Computed properties of Ba4Mg4Cu3Ag (I4mm)

This crystal was built from BaMgAu (P4/nmm) by replacing Au by Cu, then replacing 25% of the Cu by Ag in an ordered pattern.

Method
Structure relaxed by r2SCAN in our DFT code. Relaxed separately: the hybrid HSE12s (our DFT code) and PBEsol (our DFT code).

Computing times, on virtual CPUs of a shared AMD EPYC server
Method | k-points | One run
r2SCAN (our DFT code) | 6×6×6 | 2.5 min on 1 CPU
PBEsol (our DFT code) | 6×6×6 | 96 s on 1 CPU
r2SCAN+SOC (our DFT code) | 6×6×6 | 2.6 min on 4 CPUs
HSE12s (our DFT code) | 6×6×6 | 71 s on 16 CPUs
One run is the wall time to compute the 12-atom cell from scratch, at fixed geometry with those k-points, plus any analysis of its bands, orbitals and charges, which differs between methods.

HSE12s tends to make a metal's bands too wide and its moments too large, so a GGA is often nearer to measurement. HSE12s is a refit of the screened hybrid HSE06, with more exact exchange of half the range. The density of states is a broadened average over interpolated bands, and can be 20% or more from the value at the Fermi level itself.

Structure
The crystal is tetragonal (I4mm). Its primitive cell in extended XYZ format, in Å:
12
Lattice="-4.4721 4.4721 0 -4.4721 -4.4721 0 4.4721 0 9.2209" pbc="T T T"
Mg -8.909 0 0.03
Mg -4.508 0 0.03
Mg -6.708 2.201 0.03
Mg -6.708 -2.201 0.03
Ba -6.708 0 2.998
Ba -2.236 0 2.953
Ba 0 2.236 6.222
Ba 0 -2.236 6.222
Ag 2.236 0 7.519
Cu -2.236 0 7.602
Cu -4.472 -2.236 1.623
Cu -4.472 2.236 1.623

Properties
Property | Method and value
Formation energy (eV/atom) | r2SCAN gives −0.050, PBEsol gives −0.054
Volume per atom (Å³) | r2SCAN gives 30.74, HSE12s gives 32.20, PBEsol gives 28.69
Bulk modulus (GPa) | PBEsol gives 20
Density of states within 0.4 eV of E_F (states/eV per atom) | r2SCAN gives 0.71, HSE12s gives 0.68, PBEsol gives 0.74
Shear modulus (GPa) | PBEsol gives 9
Debye temperature from elasticity (K) | PBEsol gives 155

It has no band gap in r2SCAN. It has none in HSE12s either. Local-orbital PBEsol in the program CP2K has no result, as it failed a test of convergence.

Stability
At 0 K, r2SCAN finds no imaginary vibration at the zone centre. Its r2SCAN energy of mixing from BaMgCu and BaMgAg in the P4/nmm structure is +4 meV/atom.